Trigonal SrLaCu2Sb2 from first principles

The starting structure is a calculated one from the Alexandria database (agm004744316).

Method
r2SCAN: meta-GGA DFT (our DFT code), gave the structure
PBEsol: plane-wave DFT (our DFT code), relaxed for itself
MACE-MPA-0: machine-learned potential, relaxed for itself

Computing times, on virtual CPUs of a shared AMD EPYC server
Method | k-points | One run
r2SCAN (our DFT code) | 9×9×4 | 48 s on 1 CPU
r2SCAN (VASP) | 9×9×4 | not given
PBEsol (our DFT code) | 9×9×4 | 40 s on 1 CPU
r2SCAN+SOC (our DFT code) | 9×9×4 | 1.9 min on 1 CPU
N12-SX (VASP) | 8×8×4 | not given
HSE06 (our DFT code) | 9×9×4 | 61 s on 6 CPUs
MACE-MPA-0 | n/a | under 1 s on 1 CPU
One run is the wall time to compute the 6-atom cell from scratch, at fixed geometry with those k-points, plus any analysis of its bands, orbitals and charges, which differs between methods. N12-SX (VASP) takes its exact exchange from every second k-point along each axis.

The density of states is a broadened average over interpolated bands, and can be 20% or more from the value at the Fermi level itself.

Structure
The crystal is trigonal (P-3m1). Its primitive cell in POSCAR format:
SrLaCu2Sb2
1.0
4.4458 0 0
-2.2229 3.8502 0
0 0 8.9355
Cu Sr Sb La
2 1 2 1
Direct
0.3333 0.6667 0.2783
0.6667 0.3333 0.7217
0 0 0
0.3333 0.6667 0.7475
0.6667 0.3333 0.2525
0 0 0.5

Properties
Property | Method and value
Formation energy (eV/atom) | r2SCAN gives −0.878, PBEsol gives −0.761, MACE-MPA-0 gives −0.756
Volume per atom (Å³) | r2SCAN gives 25.49, PBEsol gives 24.56, MACE-MPA-0 gives 25.60
Bulk modulus (GPa) | PBEsol gives 65, MACE-MPA-0 gives 52
Density of states at E_F (states/eV per atom) | r2SCAN gives 0.34, PBEsol gives 0.37
Shear modulus (GPa) | PBEsol gives 40, MACE-MPA-0 gives 32
Debye temperature from elasticity (K) | PBEsol gives 276, MACE-MPA-0 gives 250
Highest phonon at Γ (cm⁻¹) | PBEsol gives 206, MACE-MPA-0 gives 169

It has no band gap in r2SCAN. It has none in N12-SX or HSE06 either.

Stability
At 0 K, PBEsol finds no imaginary vibration at the zone centre.